In6AlAs5Sb2 (R3m)

In6AlAs5Sb2 was modelled from In6AlP5Sb2 (R3m; itself made from InP by substitution) by replacing P by As.

Method
Structure relaxed by r2SCAN in the program VASP. Relaxed separately: PBEsol (VASP) and the machine-learned potential PET-OMAD-S.

Computing times, on virtual CPUs of a shared Intel Xeon server
Method | k-points | One run
r2SCAN (VASP) | 7×7×7 | 2.7 min on 16 CPUs
PBEsol (VASP) | 7×7×7 | 3.5 min on 8 CPUs
HSE06 (VASP) | 4×4×4 | 67 min on 16 CPUs
PET-OMAD-S | n/a | under 1 s on 1 CPU
One run is the wall time to compute the 14-atom cell from scratch, at fixed geometry with those k-points, plus any analysis of its bands, orbitals and charges, which differs between methods.

Structure
data_In6AlAs5Sb2
_symmetry_space_group_name_H-M 'R3m'
_symmetry_Int_Tables_number 160
_cell_length_a 4.365
_cell_length_b 4.365
_cell_length_c 75.168
_cell_angle_alpha 90
_cell_angle_beta 90
_cell_angle_gamma 120
loop_
_atom_site_label
_atom_site_fract_x
_atom_site_fract_y
_atom_site_fract_z
Al1 0 0 0.1413
As1 0 0 0.7521
As2 0 0 0.4657
As3 0 0 0.8932
As4 0 0 0.6065
As5 0 0 0.3198
In1 0 0 0.9979
In2 0 0 0.7171
In3 0 0 0.4303
In4 0 0 0.8582
In5 0 0 0.5712
In6 0 0 0.2845
Sb1 0 0 0.0356
Sb2 0 0 0.1767

Al has 3 As at 2.61 and 1 Sb at 2.66 Å.

Properties
Formation energy (eV/atom): r2SCAN gives −0.329, PBEsol gives −0.148, PET-OMAD-S gives −0.153
Volume per atom (Å³): r2SCAN gives 29.53, PBEsol gives 29.23, PET-OMAD-S gives 29.20
Bulk modulus (GPa): PET-OMAD-S gives 50

It has no band gap in r2SCAN. The tight-binding model GFN1-xTB has no result, as it failed a test of convergence.

Stability
At 0 K, PET-OMAD-S finds no imaginary vibration in a supercell of 56 atoms.